La8Te3S9 (C2)

La8Te3S9 was built from Sc2Te3 (Fddd) by replacing Sc by La, then replacing 75% of the Te by S in an ordered pattern.

How was it computed?
Structure relaxed by HSE06 in the program VASP. Relaxed separately: r2SCAN (VASP) and the machine-learned potential PET-OMat-S+D3(BJ).

Computing times, on virtual CPUs of a shared Intel Xeon server
Method | k-points | One run
HSE06 (VASP) | 2×2×2 | 20 min on 16 CPUs
r2SCAN (VASP) | 3×3×3 | 5.7 min on 16 CPUs
MVS (VASP) | 3×3×3 | 13 min on 4 CPUs
PET-OMat-S+D3(BJ) | n/a | under 1 s on 1 CPU
One run is the wall time to compute the 20-atom cell from scratch, at fixed geometry with those k-points, plus any analysis of its bands, orbitals and charges, which differs between methods. Semilocal runs correct the energies, forces and stresses of HSE06 (VASP) for a coarse k-mesh, and a single run's time leaves them out.

Spin-orbit coupling is left out of the properties listed below, though the crystal holds Te. The formation energy's elemental references include the S8 molecule. The HSE06 k-mesh is coarse, which can put its gap about 0.1 eV off.

Where are the atoms?
Monoclinic, C2 (No. 5), with a = 12.111 Å, b = 8.665 Å, c = 13.861 Å, β = 113.2°
La 4c (0.4234, 0.284, 0.3316), 4c (0.0868, 0.494, 0.1742), 4c (0.2639, 0.724, 0.0076), 4c (0.2635, 0.001, 0.4820)
S 2b (0, 0.562, 1/2), 2a (0, 0.700, 0), 2a (0, 0.273, 0), 4c (0.1979, 0.282, 0.3531), 4c (0.3065, 0.464, 0.1444), 4c (0.3413, 0.225, 0.6529)
Te 2b (0, 0.054, 1/2), 4c (0.1755, 0.482, 0.8165)

What does the calculation predict?
Band gap (eV): HSE06 gives 2.35, r2SCAN gives 1.95
Formation energy (eV/atom): HSE06 gives −2.198, r2SCAN gives −2.275, PET-OMat-S+D3(BJ) gives −2.020
Volume per atom (Å³): HSE06 gives 33.42, r2SCAN gives 33.61, PET-OMat-S+D3(BJ) gives 32.14
Bulk modulus (GPa): PET-OMat-S+D3(BJ) gives 38

In HSE06 the gap is indirect; the conduction edge is mainly La d.

What is known of its stability?
At 0 K, PET-OMat-S+D3(BJ) finds no imaginary vibration in a supercell of 80 atoms. Its HSE06 energy of mixing from La2Te3 and La2S3 in the Fddd structure is +10 meV/atom.